Mn2Ni2N (Cmmm)

Mn2Ni2N was derived from Mn2Co2N (Cmm2; itself made from Fe4N by substitution) by replacing Co by Ni.

How was it computed?
The geometry is from PBEsol (VASP, 520 eV cutoff) under symmetry constraints. Values from the machine-learned potential MACE-MPA-0 follow a separate relaxation.

Computing times, on virtual CPUs of a shared server
Method | k-points | One run
PBEsol (VASP) | 8×8×12 | 2.2 min on 2 CPUs
MACE-MPA-0 | n/a | under 1 s on 1 CPU
One run is the wall time to compute the 5-atom cell from scratch, at fixed geometry with those k-points, plus any analysis of its bands, orbitals and charges, which differs between methods.

A machine-learned potential finds that this structure, once disturbed, distorts and gains at least 5 meV per atom. The density of states is a broadened average over interpolated bands, and can be 20% or more from the value at the Fermi level itself. The formation energy's elemental references include antiferromagnetic fcc Mn. Bulk Mn2Ni2N was computed with parallel spins. At its relaxed geometry under PBEsol, one antiparallel start ends about 40 meV per magnetic atom higher, and no other order was tried.

What does the calculation predict?
Formation energy (eV/atom): PBEsol gives −0.197, MACE-MPA-0 gives −0.201
Spin moment per atom (μB): PBEsol gives 1.16
Volume per atom (Å³): PBEsol gives 10.20, MACE-MPA-0 gives 10.98
Bulk modulus (GPa): MACE-MPA-0 gives 161
Density of states at E_F (states/eV per atom): PBEsol gives 0.77

It has no band gap in PBEsol, and the states at the Fermi level are mainly Mn d and Ni d.

What is known of its stability?
At 0 K, MACE-MPA-0 finds no imaginary vibration in a supercell of 80 atoms.

Where are the atoms?
The crystal is orthorhombic (Cmmm). Its primitive cell in fractional coordinates:
a, b, c = 4.335, 4.335, 2.718 Å; α, β, γ = 90°, 90°, 86.96°
N 0 0 0.8
Mn 0.7777 0.2223 0.3
Mn 0.2223 0.7777 0.3
Ni 0.6974 0.6974 0.8
Ni 0.3026 0.3026 0.8